Relaxed structures from a DFT study of interstitial As in YOF (R-3m)

They can include metastable forms and reference structures, such as a clean host or a free molecule. Learned potentials proposed many of the starting structures, and made any amorphous part.

A periodic cell (AsF44O44Y44, atomic moments summing to 0.7 μB), relaxed in r2SCAN:
133
Lattice="-1.8981 -1.0959 12.5995 -11.3886 2.1917 -6.2998 3.7962 -10.9587 -6.2998" pbc="T T T"
O -7.633 -8.736 -10.263
O -5.675 -7.688 -8.615
O -7.605 -4.43 -8.593
Y -3.792 -8.774 -8.059
Y -7.588 -8.76 -8.027
Y -5.688 -5.492 -8.03
F -1.898 -9.859 -7
F -7.575 -6.596 -6.983
F -3.809 -6.588 -6.996
F -9.496 -3.287 -6.987
F -7.59 -8.777 -5.598
F -3.798 -8.776 -5.63
F -0.01 -8.772 -5.62
F -9.48 -5.484 -5.618
F -5.7 -5.507 -5.603
F -1.937 -5.502 -5.63
F -9.759 1.131 -5.579
F -7.535 -2.337 -5.529
Y -5.695 -9.865 -4.57
Y -1.877 -9.868 -4.591
Y 1.892 -9.854 -4.56
Y -7.595 -6.582 -4.556
Y -3.808 -6.593 -4.56
Y -0.01 -6.583 -4.585
Y -9.477 -3.292 -4.562
Y -7.566 -0.092 -4.595
Y -5.692 -3.316 -4.549
O -5.7 -7.705 -3.976
O -1.905 -7.676 -4.02
O 1.868 -7.665 -4
O -7.595 -4.417 -3.979
O -3.801 -4.411 -4.006
O -9.487 -1.102 -4.009
O -5.681 -1.127 -3.983
O -1.816 -9.876 -2.342
O 1.896 -9.853 -2.275
O -3.806 -6.574 -2.284
O 0.007 -6.579 -2.303
O -7.616 -6.549 -2.3
O -9.485 -3.27 -2.284
O -5.7 -3.281 -2.289
O -1.925 -3.304 -2.304
O -11.381 0.003 -2.287
O -7.595 0.007 -2.302
O -3.792 -0.003 -2.28
O -5.689 -9.899 -2.195
Y -9.541 -7.657 -1.756
Y -1.867 -7.658 -1.759
Y -0.038 -4.418 -1.758
Y 1.89 -7.68 -1.73
Y -5.739 -7.553 -1.689
Y -7.605 -4.369 -1.728
Y -3.808 -4.384 -1.732
Y -9.484 -1.09 -1.739
Y -5.701 -1.101 -1.732
Y -1.919 -1.116 -1.73
F -3.515 -8.753 -0.696
F -0.01 -8.765 -0.673
F -7.843 -8.614 -0.711
F -9.491 -5.474 -0.679
F -1.914 -5.484 -0.684
F -5.719 -5.407 -0.721
F -0.052 -2.262 -0.726
F -7.594 -2.178 -0.673
F -3.803 -2.196 -0.673
F -9.49 1.099 -0.664
As -5.669 -9.914 -0.196
F 0.005 -10.968 0.694
F -9.561 -7.633 0.74
F -1.847 -7.62 0.738
F -7.589 -4.368 0.708
F -3.816 -4.382 0.705
F -0.001 -4.389 0.688
F -9.487 -1.089 0.697
F -5.705 -1.085 0.689
F -1.876 -1.101 0.678
F -5.611 -7.378 0.763
Y 0.003 -8.752 1.736
Y -7.656 -8.728 1.718
Y -9.509 -5.488 1.734
Y -11.414 -2.215 1.693
Y -7.615 -2.186 1.743
Y -3.793 -2.189 1.74
Y -3.724 -8.697 1.752
Y -1.876 -5.465 1.751
Y -5.692 -5.421 1.784
Y -0.019 -2.196 1.758
O -5.68 -9.875 2.205
O 1.888 -9.869 2.291
O -1.868 -9.84 2.323
O -7.612 -6.556 2.308
O 0.024 -6.563 2.309
O -3.748 -6.54 2.349
O -9.497 -3.299 2.283
O -1.906 -3.289 2.299
O -5.715 -3.229 2.33
O -11.372 0 2.303
O -7.589 0.016 2.307
O -3.774 -0.016 2.274
O -11.488 -2.265 3.886
O -3.808 -8.764 4
O -0.022 -8.736 4.015
O -5.685 -5.47 4.028
O -1.878 -5.466 4.037
O -3.773 -2.206 4.005
O -7.629 -2.187 4.058
Y -9.525 -3.354 4.542
Y -11.537 -0.143 4.544
Y -1.897 -9.857 4.569
Y -3.784 -6.567 4.585
Y 0.008 -6.559 4.568
Y -5.688 -3.291 4.589
Y -1.892 -3.286 4.571
Y -7.407 -0.045 4.555
Y -3.753 -0.013 4.559
F -0.007 -10.953 5.611
F -1.913 -7.674 5.617
F -7.591 -4.414 5.594
F -3.798 -4.381 5.623
F 0.02 -4.373 5.609
F -5.607 -1.132 5.562
F -1.883 -1.094 5.617
F -9.995 -1.565 5.736
F -0.005 -6.578 6.976
F -5.706 -3.293 6.988
F -1.886 -3.286 6.979
F -7.336 -0.134 7.039
Y -3.814 -4.408 8.026
Y -1.901 -1.103 8.031
Y -5.65 -1.119 8.075
O -1.949 -5.512 8.54
O -3.776 -2.228 8.59
O -1.942 -1.129 10.289

A periodic cell (AsF44O44Y44, charge +2, atomic moments summing to 0.8 μB), relaxed in r2SCAN:
133
Lattice="-1.8981 -1.0959 12.5995 -11.3886 2.1917 -6.2998 3.7962 -10.9587 -6.2998" pbc="T T T"
O -7.587 -8.767 -10.308
O -5.682 -7.681 -8.581
O -7.598 -4.389 -8.584
Y -7.576 -8.769 -8.036
Y -3.796 -8.787 -8.034
Y -5.702 -5.501 -8.024
F -1.89 -9.891 -6.994
F -7.565 -6.561 -6.961
F -3.788 -6.588 -6.959
F -9.519 -3.284 -7.008
F -7.564 -8.759 -5.617
F -3.783 -8.764 -5.603
F -0.002 -8.765 -5.611
F -9.512 -5.487 -5.632
F -5.644 -5.455 -5.552
F -1.93 -5.439 -5.595
F -7.651 -2.198 -5.641
F -9.512 1.075 -5.641
Y -5.916 -3.306 -4.676
Y -1.889 -9.876 -4.565
Y -7.598 -6.594 -4.57
Y -3.796 -6.633 -4.559
Y 0.014 -6.601 -4.567
Y -9.555 -3.293 -4.576
Y -7.603 0.001 -4.572
Y 1.91 -9.85 -4.536
O -5.682 -7.688 -4.004
O -1.906 -7.664 -4.005
O 1.891 -7.667 -4
O -7.667 -4.399 -4.039
O -9.494 -1.103 -4.017
O -5.71 -1.147 -4.031
O -3.778 -4.272 -3.943
As -3.545 -2.65 -3.141
O -1.998 -3.241 -2.364
O -5.686 -9.888 -2.296
O -1.887 -9.864 -2.298
O 1.916 -9.854 -2.276
O -7.583 -6.575 -2.299
O -3.825 -6.599 -2.273
O -0.01 -6.564 -2.296
O -5.767 -3.4 -2.282
O -9.514 -3.294 -2.304
O -11.37 0.003 -2.312
O -7.575 -0.026 -2.294
O -3.751 -0.017 -2.271
Y -5.728 -7.74 -1.726
Y -1.885 -7.707 -1.73
Y 1.903 -7.674 -1.723
Y -9.475 -7.623 -1.725
Y -7.665 -4.399 -1.725
Y 0.041 -4.409 -1.742
Y -9.489 -1.105 -1.743
Y -5.721 -1.112 -1.705
Y -1.766 -0.912 -1.641
Y -3.95 -4.624 -1.407
F -7.578 -8.768 -0.677
F -3.797 -8.786 -0.688
F -0.012 -8.765 -0.693
F -9.507 -5.48 -0.679
F -1.92 -5.437 -0.703
F -7.591 -2.209 -0.692
F -0.044 -2.219 -0.75
F -9.476 1.078 -0.686
F -5.768 -5.566 -0.601
F -3.803 -2.283 -0.535
F 0.014 -10.956 0.684
F -9.479 -7.663 0.694
F -5.691 -7.704 0.711
F -1.911 -7.66 0.673
F -7.602 -4.399 0.693
F -0.013 -4.39 0.66
F -9.473 -1.108 0.682
F -5.702 -1.092 0.688
F -1.871 -1.06 0.676
F -3.824 -4.476 0.793
Y -7.592 -8.778 1.74
Y -3.806 -8.793 1.73
Y -0.005 -8.774 1.732
Y -9.49 -5.491 1.745
Y -11.316 -2.192 1.724
Y -7.577 -2.2 1.728
Y 0.013 -2.187 1.727
Y -9.468 1.077 1.724
Y -5.728 -5.515 1.806
Y -1.893 -5.507 1.765
Y -3.798 -2.174 1.763
O -5.703 -9.89 2.291
O -1.898 -9.89 2.284
O 1.905 -9.844 2.292
O -7.604 -6.593 2.319
O -3.804 -6.612 2.311
O -0.016 -6.591 2.29
O -9.474 -3.297 2.29
O -5.69 -3.3 2.282
O -1.891 -3.286 2.26
O -11.371 -0.007 2.291
O -7.58 -0.008 2.292
O -3.782 0.002 2.297
O -3.799 -8.794 4.008
O -0.012 -8.767 4.006
O -5.701 -5.489 4.044
O -1.889 -5.488 3.997
O -11.385 -2.204 4.002
O -7.586 -2.2 4.005
O -3.782 -2.188 4.021
Y -3.796 -6.614 4.541
Y -9.486 -3.292 4.545
Y -5.696 -3.276 4.539
Y -1.858 -3.272 4.498
Y -1.907 -9.859 4.564
Y -0.012 -6.58 4.573
Y -11.355 -0.012 4.561
Y -7.577 -0.012 4.563
Y -3.78 0.002 4.572
F -3.718 -4.399 5.517
F 0.024 -10.911 5.63
F -1.925 -7.665 5.629
F -7.633 -4.393 5.616
F 0.019 -4.395 5.599
F -9.484 -1.106 5.61
F -5.684 -1.078 5.611
F -1.875 -1.086 5.606
F -5.637 -3.319 6.842
F -1.792 -3.261 6.902
F -0.004 -6.578 6.992
F -7.584 -0.028 6.995
Y -3.519 -4.363 7.718
Y -5.668 -1.088 8
Y -1.833 -1.046 8.014
O -1.871 -5.461 8.576
O -3.66 -2.174 8.567
O -1.84 -1.04 10.324

A periodic cell (AsF44O44Y44, charge +4, atomic moments summing to 0.8 μB), relaxed in r2SCAN:
133
Lattice="-1.8981 -1.0959 12.5995 -11.3886 2.1917 -6.2998 3.7962 -10.9587 -6.2998" pbc="T T T"
O -7.646 -8.758 -10.269
O -5.658 -7.702 -8.625
O -7.842 -4.637 -8.636
Y -3.774 -8.786 -8.024
Y -7.516 -8.749 -7.978
Y -5.675 -5.553 -8.006
F -1.881 -9.869 -6.974
F -3.822 -6.592 -6.994
F -7.408 -6.681 -6.892
F -9.514 -3.147 -6.909
F -1.922 -5.481 -5.65
F -7.61 -8.831 -5.588
F -3.776 -8.771 -5.603
F 0.018 -8.752 -5.621
F -5.656 -5.436 -5.597
F -7.561 -2.19 -5.589
F -9.51 1.109 -5.587
F -9.437 -5.495 -5.546
Y 1.906 -9.961 -4.718
Y -0.09 -6.525 -4.705
Y -5.688 -9.861 -4.556
Y -1.908 -9.896 -4.604
Y -7.568 -6.593 -4.569
Y -3.846 -6.559 -4.604
Y -5.668 -3.288 -4.569
Y -7.57 0.024 -4.554
Y -9.293 -3.182 -4.389
O 1.866 -7.652 -4.088
O -5.698 -7.675 -4.013
O -1.902 -7.65 -4.042
O -7.536 -4.387 -3.965
O -3.775 -4.375 -4.02
O -9.478 -1.065 -3.97
O -5.693 -1.101 -4.002
O -5.688 -9.861 -2.28
O -1.931 -9.899 -2.339
O 1.994 -9.521 -2.336
As 2.02 -7.744 -2.342
O 0.131 -6.653 -2.334
O -7.582 -6.585 -2.272
O -3.836 -6.571 -2.314
O -5.662 -3.29 -2.299
O -1.908 -3.25 -2.334
O -11.365 0.019 -2.255
O -7.578 0.003 -2.28
O -3.803 0.006 -2.298
O -9.467 -3.283 -2.24
Y -2.107 -7.784 -1.874
Y 0 -4.148 -1.894
Y -3.802 -4.361 -1.76
Y -1.927 -1.077 -1.767
Y -9.447 -7.705 -1.715
Y -5.723 -7.674 -1.725
Y -7.527 -4.404 -1.709
Y -9.472 -1.058 -1.68
Y -5.687 -1.103 -1.732
F -1.67 -5.575 -0.848
F -7.604 -8.775 -0.673
F -3.793 -8.767 -0.683
F -9.468 -5.487 -0.704
F -5.667 -5.472 -0.672
F -7.554 -2.194 -0.669
F -3.786 -2.199 -0.683
F 0.019 -2.22 -0.681
F -9.477 1.11 -0.665
F -0.125 -8.82 -0.586
Y 0.243 -6.713 -0.12
F -1.846 -7.557 0.603
F -3.699 -4.422 0.644
F 0.01 -10.992 0.709
F -9.514 -7.668 0.689
F -5.719 -7.666 0.702
F -0.026 -4.493 0.659
F -7.577 -4.393 0.672
F -9.476 -1.135 0.701
F -5.649 -1.083 0.72
F -1.881 -1.112 0.661
Y -9.409 -5.45 1.578
Y -7.588 -8.776 1.74
Y -3.823 -8.776 1.744
Y -5.699 -5.496 1.74
Y -11.344 -2.179 1.681
Y -7.564 -2.196 1.734
Y -3.789 -2.192 1.732
Y -1.993 -5.411 1.84
Y 0.015 -2.173 1.773
Y 0.011 -8.991 1.907
O 0.047 -6.619 2.146
O -5.685 -9.86 2.289
O -1.929 -9.88 2.297
O 1.929 -9.91 2.334
O -3.803 -6.579 2.301
O -7.632 -6.544 2.316
O -9.466 -3.37 2.321
O -5.67 -3.312 2.271
O -1.887 -3.259 2.318
O -11.37 -0.022 2.292
O -7.591 -0.022 2.282
O -3.722 0.019 2.333
O -11.362 -2.167 3.948
O -3.802 -8.764 4.017
O -5.701 -5.506 4.017
O -1.87 -5.482 4.008
O -7.604 -2.21 4.01
O -3.815 -2.183 4.012
O 0.001 -8.784 4.062
Y -5.699 -3.315 4.543
Y -1.943 -9.88 4.578
Y -3.817 -6.581 4.566
Y 0.017 -6.574 4.562
Y -9.5 -3.247 4.572
Y -1.884 -3.249 4.584
Y -11.37 0.023 4.564
Y -7.624 -0.039 4.562
Y -3.86 -0.03 4.58
F -7.737 -4.467 5.483
F -1.912 -0.939 5.485
F -0.001 -10.977 5.602
F -1.904 -7.658 5.598
F -3.783 -4.381 5.592
F 0.003 -4.395 5.611
F -9.517 -1.135 5.606
F -5.686 -1.079 5.596
F 0.009 -6.607 6.948
F -5.757 -3.314 6.916
F -1.882 -3.228 6.944
F -7.604 -0.006 6.968
Y -3.84 -4.35 7.965
Y -5.724 -1.121 8.022
Y -1.874 -1.132 8.042
O -1.91 -5.466 8.525
O -3.822 -2.2 8.56
O -1.897 -1.126 10.308

A periodic cell (AsF22O22Y22, charge -1), relaxed in r2SCAN:
67
Lattice="7.5924 -6.5752 0 -7.5924 -2.1917 6.2998 -1.8981 -7.6711 -6.2998" pbc="T T T"
F -0.024 -8.763 -5.59
Y 1.916 -9.87 -4.569
Y 3.821 -13.128 -4.508
Y -1.906 -9.815 -4.531
O 1.956 -7.709 -4.064
O 3.792 -10.973 -3.98
O 0.021 -10.928 -3.979
O -1.919 -7.659 -3.981
O 1.943 -14.157 -3.924
O 0.092 -6.591 -2.448
O -0.047 -13.172 -2.321
O -5.754 -9.854 -2.296
O -1.938 -9.86 -2.289
O 1.894 -9.827 -2.338
O -3.706 -6.524 -2.185
O 5.709 -10.015 -2.118
Y -0.046 -10.923 -1.757
Y 1.942 -7.632 -1.814
Y -3.821 -10.984 -1.738
Y 3.71 -10.831 -1.68
Y 5.702 -7.666 -1.675
Y 0.081 -4.435 -1.719
Y -1.743 -7.694 -1.65
Y -5.71 -7.649 -1.632
F 0.178 -8.761 -0.798
F 3.811 -8.557 -0.821
F -1.871 -12.058 -0.666
F -5.692 -12.025 -0.675
F 1.561 -12.009 -0.748
F -3.995 -9.046 -0.71
F -7.614 -8.777 -0.701
F 1.939 -5.506 -0.668
F 0.007 -2.175 -0.686
F -0.793 -6.037 -0.297
As -3.593 -6.413 0.022
F 3.28 -10.398 0.552
F -1.751 -8.472 0.554
F -1.891 -14.255 0.704
F -3.732 -11.045 0.716
F -0.056 -10.887 0.745
F 5.675 -7.675 0.746
F 3.792 -4.366 0.67
F -5.891 -7.747 0.78
F 1.936 -7.664 0.774
F 0.115 -4.209 0.801
Y -7.606 -8.779 1.713
Y -3.75 -8.824 1.659
Y -5.731 -5.42 1.681
Y -1.705 -5.407 1.736
Y -1.894 -12.083 1.809
Y 0.019 -8.812 1.818
Y 3.753 -8.68 1.818
Y 1.919 -5.468 1.758
O -3.69 -6.462 2.197
O 0.017 -6.615 2.319
O -7.602 -6.532 2.318
O -1.942 -3.279 2.283
O 1.829 -9.867 2.429
O -1.912 -9.997 2.476
O -3.773 -8.652 3.925
O -5.645 -5.517 4.01
O -1.862 -5.495 4.036
O -0.023 -8.747 4.074
Y -3.759 -6.557 4.549
Y 0.013 -6.574 4.598
Y -5.707 -3.302 4.604
F -1.914 -7.687 5.681

A periodic cell (AsF22O22Y22, charge -1), relaxed in r2SCAN:
67
Lattice="7.5924 -6.5752 0 -7.5924 -2.1917 6.2998 -1.8981 -7.6711 -6.2998" pbc="T T T"
F -0.005 -8.769 -5.648
Y 3.777 -13.16 -4.587
Y -1.901 -9.863 -4.563
Y 1.882 -9.869 -4.54
O 3.73 -10.983 -3.983
O 0.002 -10.906 -3.971
O -1.886 -7.668 -4.014
O 1.904 -7.744 -3.959
O -3.822 -6.602 -2.352
O -0.027 -13.154 -2.295
O -1.951 -9.888 -2.314
O 5.677 -9.883 -2.291
O 0.033 -6.59 -2.31
O 1.889 -9.887 -2.203
Y -5.717 -7.766 -1.806
Y -1.954 -7.66 -1.795
Y -0.005 -4.396 -1.757
Y -3.825 -10.977 -1.748
Y -0.106 -10.984 -1.651
Y 3.835 -11.041 -1.669
Y 1.923 -7.596 -1.669
F -2.014 -12.115 -0.757
F -1.818 -5.563 -0.786
F 1.894 -5.355 -0.76
F 1.94 -12.492 -0.673
F -5.719 -12.066 -0.666
F -7.603 -8.774 -0.708
F -3.834 -8.78 -0.718
F -0.38 -8.654 -0.695
F 4.065 -8.477 -0.714
F -0.013 -2.187 -0.708
As 1.887 -9.883 -0.042
F -1.926 -14.256 0.688
F -0.321 -11.188 0.714
F -3.812 -10.97 0.689
F 1.807 -7.298 0.689
F -3.411 -4.48 0.663
F 0.003 -4.38 0.692
F 3.782 -4.396 0.685
F -5.721 -7.835 0.773
F -2.005 -7.622 0.769
F 5.789 -7.637 0.752
Y 3.866 -8.773 1.631
Y -0.055 -8.723 1.645
Y -3.824 -8.772 1.744
Y -5.753 -5.57 1.654
Y -1.977 -12.103 1.782
Y -7.577 -8.813 1.754
Y -1.874 -5.513 1.781
Y 1.888 -5.412 1.778
O 1.887 -9.876 2.186
O -1.921 -9.859 2.29
O -7.628 -6.637 2.305
O -3.856 -6.561 2.284
O -0.009 -6.568 2.33
O 3.791 -6.594 2.268
O -1.868 -3.283 2.311
O -3.829 -2.269 3.95
O 0.045 -8.762 3.957
O -3.799 -8.705 3.969
O -1.939 -5.503 4.006
O -5.732 -5.44 3.955
Y -1.845 -9.825 4.501
Y -3.84 -6.549 4.531
Y -5.708 -3.304 4.523
Y -0.009 -6.59 4.565
F -1.895 -7.688 5.594

A periodic cell (AsF22O22Y22, charge +1), relaxed in r2SCAN:
67
Lattice="7.5924 -6.5752 0 -7.5924 -2.1917 6.2998 -1.8981 -7.6711 -6.2998" pbc="T T T"
F 0.086 -8.753 -5.713
Y 3.781 -13.108 -4.595
Y 1.864 -9.829 -4.552
O -1.766 -7.594 -4.261
O -0.047 -10.983 -4.031
O 3.794 -10.989 -3.987
As -0.705 -8.06 -2.82
O 0.25 -6.424 -2.529
O -0.032 -13.106 -2.319
O 1.933 -9.851 -2.283
O 5.709 -9.891 -2.277
O -5.707 -9.845 -2.342
O -2.062 -9.79 -2.275
O -3.881 -6.595 -2.275
O 3.836 -6.584 -2.206
Y 1.782 -14.219 -1.825
Y 0.025 -4.348 -1.787
Y -3.85 -11.001 -1.723
Y -0.022 -10.916 -1.745
Y 3.787 -10.933 -1.747
Y 1.994 -7.687 -1.703
Y 5.747 -7.682 -1.699
Y -2.496 -7.668 -1.094
F -7.574 -8.722 -0.771
F -5.683 -12.063 -0.709
F -1.891 -12.008 -0.744
F 1.856 -11.993 -0.727
F 3.839 -8.787 -0.68
F -1.869 -5.569 -0.655
F 1.879 -5.475 -0.687
F 0.012 -2.193 -0.683
F -4.085 -8.983 -0.494
F 0.011 -8.687 -0.544
F -1.857 -14.181 0.637
F -5.638 -7.541 0.602
F -0.031 -4.39 0.643
F -3.752 -11.063 0.718
F -0.02 -10.913 0.662
F 1.955 -7.665 0.68
F 5.723 -7.675 0.719
F -3.763 -4.416 0.658
F 3.795 -4.361 0.679
F -1.912 -7.706 0.982
Y -7.401 -8.593 1.482
Y -0.024 -2.28 1.647
Y -1.902 -12.049 1.722
Y 3.814 -8.755 1.719
Y 1.882 -5.474 1.695
Y -5.669 -5.429 1.705
Y 0.047 -8.784 1.786
Y -1.897 -5.464 1.794
Y -3.768 -8.808 1.89
O -5.597 -9.841 2.231
O -7.565 -6.498 2.216
O 1.929 -9.852 2.272
O -3.817 -6.576 2.32
O 0.015 -6.564 2.29
O 3.794 -6.545 2.252
O -1.898 -3.31 2.285
O -1.871 -9.894 2.356
O 0.027 -8.762 4.039
O -5.697 -5.459 4.001
O -1.912 -5.5 4.019
Y -3.816 -6.561 4.59
Y -0.019 -6.553 4.553
Y -5.668 -3.29 4.55
F -1.878 -7.664 5.648

A periodic cell (AsF22O22Y22, charge +1), relaxed in r2SCAN:
67
Lattice="7.5924 -6.5752 0 -7.5924 -2.1917 6.2998 -1.8981 -7.6711 -6.2998" pbc="T T T"
F 0.045 -8.814 -5.6
Y 3.952 -12.995 -4.77
Y 1.888 -9.852 -4.571
Y -1.947 -9.811 -4.538
Y 0.031 -6.603 -4.446
O -1.792 -7.631 -4.058
O 1.969 -14.176 -4.03
O -0.013 -10.952 -4.005
O 3.812 -10.903 -4.048
O 1.924 -7.68 -3.945
As -4.396 -8.159 -2.776
O -3.573 -6.461 -2.482
O -0.152 -13.097 -2.287
O 1.912 -9.874 -2.282
O -1.853 -9.847 -2.283
O 5.692 -9.841 -2.298
O 0.056 -6.569 -2.215
Y 3.816 -10.925 -1.775
Y -3.808 -10.949 -1.718
Y -0.015 -10.9 -1.743
Y -1.76 -7.67 -1.675
Y 1.955 -7.674 -1.697
Y 5.712 -7.67 -1.739
Y -0.018 -4.366 -1.707
Y 1.314 -14.173 -1.229
F 1.91 -12.097 -0.672
F -5.695 -12.049 -0.709
F -1.962 -11.997 -0.696
F 0.06 -8.764 -0.658
F 3.801 -8.788 -0.677
F -1.915 -5.463 -0.69
F 1.91 -5.46 -0.653
F -0.011 -2.19 -0.671
F -7.84 -8.903 -0.538
F -3.615 -8.808 -0.502
F -1.866 -14.139 0.635
F 5.702 -7.625 0.611
F -3.839 -10.966 0.702
F 0.015 -10.984 0.66
F -1.818 -7.627 0.701
F 1.953 -7.644 0.736
F -3.829 -4.401 0.661
F -0.007 -4.375 0.689
F 3.822 -4.377 0.682
F -5.708 -7.709 0.862
Y -1.882 -12.008 1.713
Y 3.759 -8.865 1.671
Y 0.011 -8.75 1.738
Y -1.917 -5.48 1.71
Y 1.86 -5.418 1.72
Y -3.76 -8.785 1.783
Y -5.703 -5.469 1.788
O 1.882 -9.884 2.284
O -1.874 -9.848 2.281
O -7.602 -6.575 2.315
O -3.806 -6.577 2.3
O -0.003 -6.551 2.279
O -1.935 -3.32 2.274
O -0.014 -8.755 3.985
O -5.718 -5.487 4.024
O -1.943 -5.448 3.991
O -3.936 -2.184 4.012
O -3.77 -8.765 4.054
Y -0.128 -6.551 4.505
Y -3.827 -6.561 4.565
Y -5.746 -3.326 4.591
F -1.893 -7.621 5.556

A periodic cell (AsF22O22Y22, charge +3), relaxed in r2SCAN:
67
Lattice="7.5924 -6.5752 0 -7.5924 -2.1917 6.2998 -1.8981 -7.6711 -6.2998" pbc="T T T"
F -0.008 -8.728 -5.671
Y 1.954 -9.862 -4.59
Y 3.792 -13.134 -4.537
O -0.161 -11.024 -4.168
O 3.802 -10.964 -4.01
O 1.919 -7.715 -4.033
O -1.911 -7.755 -3.949
As -1.385 -11.768 -3.096
O -0.085 -12.748 -2.275
O -5.662 -9.886 -2.254
O 1.955 -9.882 -2.305
O 5.735 -9.9 -2.305
O -3.768 -6.592 -2.294
O 0.029 -6.606 -2.329
O -1.592 -10.198 -2.212
Y 1.961 -7.656 -1.812
Y 5.663 -7.699 -1.786
Y 0.028 -4.412 -1.785
Y 3.903 -10.975 -1.726
Y -5.589 -7.724 -1.703
Y -1.842 -7.621 -1.711
Y -3.88 -11.02 -1.647
Y 0.392 -10.777 -1.232
F -3.645 -8.828 -0.8
F -7.567 -8.612 -0.805
F 1.949 -5.533 -0.778
F -0.013 -2.192 -0.778
F -5.689 -12.091 -0.661
F 3.828 -8.803 -0.72
F -1.887 -5.538 -0.725
F 2.026 -12.107 -0.589
F 0.029 -8.693 -0.614
F -1.964 -12.167 -0.546
F 1.97 -7.757 0.611
F 5.632 -7.592 0.621
F -0.011 -4.462 0.55
F -1.888 -14.387 0.739
F -3.823 -10.952 0.691
F -5.61 -7.756 0.651
F -1.841 -7.655 0.719
F -3.695 -4.376 0.724
F 3.783 -4.408 0.712
F 0.067 -10.963 0.877
Y 2.01 -5.693 1.439
Y -0.109 -2.006 1.412
Y -7.549 -8.779 1.721
Y -3.748 -8.78 1.709
Y 3.824 -8.809 1.74
Y -1.841 -5.483 1.725
Y -1.877 -12.094 1.753
Y 0.016 -8.764 1.823
Y -5.611 -5.522 1.808
O -1.879 -9.89 2.275
O 1.943 -9.864 2.309
O -7.537 -6.616 2.252
O -3.735 -6.588 2.283
O 0.154 -6.611 2.333
O -1.812 -3.166 2.303
O 3.753 -6.592 2.353
O -3.774 -8.777 3.958
O -5.662 -5.491 4.026
O -1.903 -5.491 3.992
O -0.011 -8.783 4.056
Y -3.767 -6.594 4.535
Y -5.673 -3.296 4.545
Y -0.077 -6.665 4.67
F -1.927 -7.647 5.613

A periodic cell (AsF22O22Y22, charge +5), relaxed in r2SCAN:
67
Lattice="7.5924 -6.5752 0 -7.5924 -2.1917 6.2998 -1.8981 -7.6711 -6.2998" pbc="T T T"
F 0.079 -8.785 -5.623
F 1.906 -12.053 -5.516
Y -1.84 -9.89 -4.59
Y 3.824 -13.184 -4.532
Y 1.909 -9.831 -4.531
O 3.791 -10.968 -4.053
O -1.869 -7.71 -4.087
O 0.035 -10.978 -4.03
O 5.709 -9.699 -2.465
O -0.085 -13.253 -2.413
O -1.911 -9.901 -2.348
O 1.866 -9.835 -2.328
O -3.81 -6.557 -2.279
O 0.008 -6.59 -2.335
Y -1.896 -7.698 -1.863
Y -0.002 -4.368 -1.881
Y -3.771 -10.98 -1.83
Y -0.035 -10.985 -1.795
Y 3.745 -10.916 -1.839
Y -5.695 -7.67 -1.828
Y 1.819 -7.703 -1.719
Y -1.753 -14.348 -1.5
Y 5.833 -7.747 -1.497
F -1.891 -5.272 -0.966
F -3.854 -8.858 -0.887
F -1.97 -12.148 -0.805
F 3.748 -8.615 -0.756
F -5.585 -11.965 -0.656
F 1.754 -12.024 -0.734
F -7.496 -8.791 -0.665
F 0.041 -8.82 -0.738
F 1.902 -5.536 -0.746
F 0.075 -2.296 -0.675
F -1.943 -7.538 0.339
F -5.635 -7.58 0.617
F -3.854 -4.409 0.563
F -3.616 -10.924 0.696
F 0.092 -4.554 0.657
F -1.779 -14.214 0.762
F -0.203 -10.918 0.762
F 1.744 -7.549 0.765
F -1.881 -1.33 0.755
Y -1.91 -5.311 1.206
Y -3.961 -8.83 1.295
Y 0.106 -8.832 1.584
Y -5.768 -5.435 1.629
Y -1.914 -12.184 1.659
Y -7.57 -8.808 1.726
Y 3.804 -8.78 1.712
Y 1.993 -5.45 1.72
O 1.905 -9.879 2.195
O -3.496 -6.706 2.204
O -7.547 -6.586 2.233
O 3.818 -6.596 2.234
O -5.571 -9.794 2.333
O -1.89 -3.461 2.286
O -2.009 -9.1 2.382
O -0.662 -6.812 2.417
As -2.202 -7.458 3.138
O -5.68 -5.435 3.896
O -3.786 -2.224 3.922
O 0.047 -8.796 3.975
O -3.362 -8.326 4.194
O -2.031 -6.014 4.218
Y -5.665 -3.245 4.519
Y -4.096 -6.359 4.949
F -1.504 -7.919 5.892

A periodic cell (AsF22O22Y22, atomic moments summing to 0.7 μB), relaxed in r2SCAN:
67
Lattice="7.5924 -6.5752 0 -7.5924 -2.1917 6.2998 -1.8981 -7.6711 -6.2998" pbc="T T T"
F 0.007 -8.748 -5.584
Y 3.818 -13.131 -4.512
Y 1.913 -9.861 -4.544
Y -1.869 -9.8 -4.521
O 3.81 -10.986 -3.963
O 0.022 -10.926 -3.971
O 1.93 -7.683 -3.998
O -1.909 -7.637 -3.953
O 1.93 -14.171 -3.949
O -0.038 -13.153 -2.29
O -5.738 -9.843 -2.311
O 1.953 -9.815 -2.326
O 0.057 -6.567 -2.297
O 5.697 -9.854 -2.233
O -1.893 -9.804 -2.246
O -3.769 -6.56 -2.163
Y -3.792 -10.941 -1.706
Y -0.025 -10.907 -1.74
Y 3.791 -10.858 -1.707
Y -5.765 -7.672 -1.685
Y -1.795 -7.655 -1.661
Y 5.714 -7.661 -1.678
Y 1.938 -7.64 -1.736
Y 0.058 -4.341 -1.728
F -5.68 -12.012 -0.668
F -1.904 -12.045 -0.69
F 1.679 -11.829 -0.714
F -3.981 -8.961 -0.672
F -7.652 -8.795 -0.713
F 0.194 -8.774 -0.738
F 3.793 -8.645 -0.7
F 1.909 -5.453 -0.655
F -1.597 -5.364 -0.677
F 0.028 -2.167 -0.67
As -3.729 -6.552 0.211
F -1.732 -8.331 0.565
F -1.878 -14.236 0.704
F -3.75 -11.03 0.746
F -5.955 -7.748 0.729
F 5.71 -7.65 0.73
F 3.805 -4.358 0.678
F -3.636 -4.091 0.71
F -0.091 -10.919 0.753
F 1.938 -7.631 0.758
F 0.09 -4.287 0.773
Y -5.793 -5.437 1.706
Y -1.895 -12.071 1.79
Y -3.732 -8.926 1.771
Y -7.605 -8.776 1.772
Y 0.034 -8.791 1.778
Y 3.808 -8.691 1.776
Y 1.917 -5.454 1.759
Y -1.756 -5.317 1.767
O -3.75 -6.547 2.206
O 1.913 -9.867 2.29
O -0.019 -6.573 2.265
O -7.61 -6.546 2.344
O -1.9 -9.94 2.437
O -1.84 -3.204 2.369
O 0.006 -8.756 4.019
O -3.77 -8.69 4.005
O -5.628 -5.47 3.993
O -1.904 -5.468 4.012
Y -0.007 -6.573 4.584
Y -3.773 -6.55 4.593
Y -5.683 -3.277 4.571
F -1.885 -7.651 5.663
